Monoclinic LiCrBr4 from first principles

The starting structure is a calculated one from the Alexandria database (agm005739431).

The geometry is from r2SCAN+rVV10 (our DFT code, 500 eV cutoff) under symmetry constraints. Single-point runs followed with the hybrid HSE06 (our DFT code) and PBEsol+SOC (VASP). Values from rVV10 (our DFT code) follow a separate relaxation.

Computing times, on virtual CPUs of a shared AMD EPYC server
Method | k-points | One run
r2SCAN+rVV10 (our DFT code) | 5×7×4 | 62 s on 1 CPU
r2SCAN+rVV10 (VASP) | 5×7×4 | not given
rVV10 (our DFT code) | 5×7×4 | 40 s on 1 CPU
PBEsol+SOC (VASP) | 5×7×4 | not given
r2SCAN (GPAW) | 5×7×4 | not given
TASK (VASP) | 5×7×4 | not given
HISS (our DFT code) | 3×4×3 | 65 s on 1 CPU
HSE06 (our DFT code) | 3×4×3 | 57 s on 1 CPU
PBEsol+DMFT (w2dynamics) | 10×6×6 | not given
One run is the wall time to compute the 6-atom cell from scratch, at fixed geometry with those k-points, plus any analysis of its bands, orbitals and charges, which differs between methods. Semilocal runs correct the energies, forces and stresses of HISS (our DFT code) and HSE06 (our DFT code) for a coarse k-mesh, and a single run's time leaves them out. DMFT's k-points and times are for primitive cells, which can have fewer atoms, and one run covers its bands and all the iterations of its loop.

The formation energy's elemental references include the Br2 molecule. The HSE06 k-mesh is coarse, which can put its gap about 0.05 eV off. Bulk LiCrBr4 was computed with parallel spins. At its relaxed geometry under rVV10, the lower of two antiparallel starts ends within 15 meV per magnetic atom, so the true order is left open.

Monoclinic, P2/m (No. 10), with a = 6.066 Å, b = 3.693 Å, c = 6.513 Å, β = 90.0°
Li 1a (0, 0, 0)
Cr 1f (0, 1/2, 1/2)
Br 2m (0.236, 0, 0.652), 2n (0.238, 1/2, 0.188)

Li has 6 Br at 2.64 to 2.68 Å; Cr has 6 Br at 2.49 to 2.54 Å.

Band gap (eV): r2SCAN+rVV10 gives 1.37, HSE06 gives 2.34, rVV10 gives 0.96, PBEsol+SOC gives 0.80
Formation energy (eV/atom): r2SCAN+rVV10 gives −1.481, rVV10 gives −1.299
Spin moment per atom (μB): r2SCAN+rVV10 gives 0.50, HSE06 gives 0.50, rVV10 gives 0.50, PBEsol+SOC gives 0.50
Volume per atom (Å³): r2SCAN+rVV10 gives 24.32, rVV10 gives 24.59
Bulk modulus (GPa): rVV10 gives 22
Harmonic-mean electron mass (m_e): r2SCAN+rVV10 gives 1.176, HSE06 gives 1.062, rVV10 gives 1.063, PBEsol+SOC gives 1.058
Harmonic-mean hole mass (m_e): HSE06 gives 1.27, rVV10 gives 1.37

In r2SCAN+rVV10 the valence edge is mainly Br p; the conduction edge is mainly Cr d and Br p. Dynamical mean-field theory (PBEsol+DMFT in w2dynamics; U = 5.7 eV and J = 0.7 eV on Cr d; a static U of 3 eV on Br p) describes the paramagnet at 600 K. Such results depend on U and J, and a gap is typically 0.6 eV off. The paramagnet is an insulator, whose states are 45% Cr d just below the gap and 63% just above. It has a gap of about 1.5 eV and unscreened d moments of up to 3.2 μB.

At 0 K, rVV10 finds no imaginary vibration at the zone centre.